Crystal record: PbGeSi14 (P-42m)

PbGeSi14 was modelled from SnGeSi14 (P-42m; itself made from GeSi7 by substitution) by replacing Sn by Pb.

Method
The geometry is from PBE (our DFT code, 420 eV cutoff) under symmetry constraints. Values from the machine-learned potential MACE-MPA-0, r2SCAN (VASP) and LDA (VASP) follow a separate relaxation.

Computing times, on virtual CPUs of a shared Intel Xeon (Granite Rapids) server
Method | k-points | One run
PBE (our DFT code) | 5×5×3 | 68 s on 1 CPU
LDA (VASP) | 5×5×3 | not given
r2SCAN (VASP) | 5×5×3 | not given
MACE-MPA-0 | n/a | under 1 s on 1 CPU
One run is the wall time to compute the 16-atom cell from scratch, at fixed geometry with those k-points, plus any analysis of its bands, orbitals and charges, which differs between methods.

Spin-orbit coupling is left out of the properties listed below, though the crystal holds Pb.

Properties
Property | PBE | MACE-MPA-0 | r2SCAN | LDA
Band gap (eV) | 0.05 | n/a | 0.17 | 0.00
Formation energy (eV/atom) | 0.093 | 0.098 | 0.096 | 0.083
Volume per atom (Å³) | 21.64 | 21.66 | 21.28 | 20.83
Bulk modulus (GPa) | 79 | 78 | n/a | n/a
Shear modulus (GPa) | 54 | 40 | n/a | n/a
Highest TO phonon at Γ (cm⁻¹) | 477 | 426 | n/a | n/a

The PBE gap is so narrow that the bands may be crossed or inverted. The hybrid HSE06@PBE in the program GPAW has no result, as it needs a gap in the underlying bands, and they have none.

Stability
At 0 K, PBE finds no imaginary vibration at the zone centre. In PBE it is unstable against its elements.

Structure
The crystal is tetragonal (P-42m). Its primitive cell in POSCAR format:
PbGeSi14
1.0
5.573 0 0
0 5.573 0
0 0 11.1472
Si Ge Pb
14 1 1
Direct
0.7498 0.2502 0.1237
0.5 0.5 0
0 0.5 0.2447
0.5 0 0.2447
0.2681 0.2681 0.3643
0.7319 0.7319 0.3643
0.2502 0.7498 0.1237
0.7319 0.2681 0.6357
0.5 0.5 0.5
0 0.5 0.7553
0.5 0 0.7553
0.2502 0.2502 0.8763
0.7498 0.7498 0.8763
0.2681 0.7319 0.6357
0 0 0
0 0 0.5